Computed properties of LiAl2IO6 (R3)

This crystal was modelled from LiNi2IO6 (R3) by replacing Ni by Al.

Structure relaxed by HSE06 in the program VASP. Relaxed separately: r2SCAN (VASP), the machine-learned potential PET-OMat-S and PBEsol (VASP).

Computing times, on virtual CPUs of a shared AMD EPYC server
Method | k-points | One run
HSE06 (VASP) | 3×3×3 | 7.9 min on 4 CPUs
PBEsol (VASP) | 8×8×8 | 2.2 min on 2 CPUs
r2SCAN (VASP) | 8×8×8 | 3.3 min on 8 CPUs
PET-OMat-S | n/a | under 1 s on 1 CPU
One run is the wall time to compute the 10-atom cell from scratch, at fixed geometry with those k-points, plus any analysis of its bands, orbitals and charges, which differs between methods. Semilocal runs correct the energies, forces and stresses of HSE06 (VASP) for a coarse k-mesh, and a single run's time leaves them out.

Spin-orbit coupling is left out of the properties listed below, though the crystal holds I. The formation energy's elemental references include the I2 molecule. The HSE06 k-mesh is coarse, which can put its gap about 0.05 eV off.

data_LiAl2IO6
_symmetry_space_group_name_H-M 'R3'
_symmetry_Int_Tables_number 146
_cell_length_a 5.147
_cell_length_b 5.147
_cell_length_c 13.153
_cell_angle_alpha 90
_cell_angle_beta 90
_cell_angle_gamma 120
loop_
_atom_site_label
_atom_site_fract_x
_atom_site_fract_y
_atom_site_fract_z
Li1 0 0 0.0083
O1 0.3244 0.0644 0.127
O2 0.2735 0.3616 0.2834
Al1 0 0 0.2095
Al2 0 0 0.731
I1 0 0 0.5177

Li has 6 O at 2.19 to 2.24 Å; Al has 6 O at 1.81 to 2.08 Å; I has 6 O at 1.94 to 2.20 Å.

Property | HSE06 | r2SCAN | PET-OMat-S | PBEsol
Band gap (eV) | 4.35 | 3.27 | n/a | 2.62
Formation energy (eV/atom) | −1.919 | −2.098 | n/a | −2.028
Volume per atom (Å³) | 10.06 | 10.03 | 10.37 | 10.05
Bulk modulus (GPa) | n/a | n/a | 115 | n/a
Harmonic-mean electron mass (m_e) | n/a | 0.752 | n/a | n/a

In HSE06 the gap is indirect.

At 0 K, PET-OMat-S finds no imaginary vibration in a supercell of 80 atoms.